Relaxed structures: WMoSTe3

In WMoSTe3, one Mo atom in 4 was replaced by Al or Bi. All runs used one cell of 24 atoms, in which the atoms and the lattice relaxed.

Al substituting for Mo in WMoSTe3 (P3m1), 1 in 4, relaxed in rev-vdW-DF2 (VASP):
24
Lattice="3.4399 -5.9434 -0.0204 -6.8224 0.0331 0.0024 0.0053 -0.049 -14.1055" pbc="T T T"
Te -3.57 -2.101 -12.812
Te 0.12 -2.056 -12.377
Te 1.877 -5.105 -12.292
Te -1.696 -4.995 -12.236
Mo 0.095 -4.026 -10.505
Mo -3.389 -3.577 -10.496
Mo -4.81 -1.208 -10.493
Al -2.108 -1.034 -10.41
Te -1.709 -4.992 -8.766
Te -0.084 -1.881 -8.793
Te 1.795 -4.846 -8.54
Te -3.633 -2.096 -8.148
S 0.043 -3.957 -5.265
S -3.365 -3.949 -5.242
S -5.098 -0.964 -5.235
S -1.682 -0.989 -5.24
W 1.742 -4.961 -3.795
W -1.654 -4.939 -3.792
W -3.388 -1.973 -3.776
W 0.024 -1.995 -3.784
Te -3.369 -3.964 -1.897
Te 0.045 -3.97 -1.881
Te -5.1 -0.972 -1.889
Te -1.676 -0.997 -1.886

Bi substituting for Mo in WMoSTe3 (P3m1), 1 in 4, relaxed in rev-vdW-DF2 (VASP):
24
Lattice="3.4606 -5.994 0 -6.9293 -0.0047 -0.0104 -0.0232 -0.0134 -14.1894" pbc="T T T"
Te -3.717 -2.133 -12.898
Te 1.777 -4.892 -12.53
Te 0.101 -1.989 -12.53
Te -1.737 -4.986 -12.149
Mo 0.206 -3.864 -10.527
Mo -3.666 -3.666 -10.536
Mo -5.019 -1.322 -10.536
Bi -2.025 -1.156 -10.511
Te -1.741 -4.988 -8.908
Te 1.783 -4.884 -8.515
Te 0.111 -1.988 -8.515
Te -3.748 -2.151 -8.161
S -3.485 -4.008 -5.234
S -0.022 -3.995 -5.245
S -5.225 -0.994 -5.234
S -1.759 -1.003 -5.234
W -1.75 -4.993 -3.794
W 1.701 -4.997 -3.787
W -3.493 -2.004 -3.786
W -0.028 -2.003 -3.787
Te -3.489 -4.014 -1.921
Te -0.028 -3.999 -1.9
Te -5.232 -0.995 -1.921
Te -1.759 -1.003 -1.912
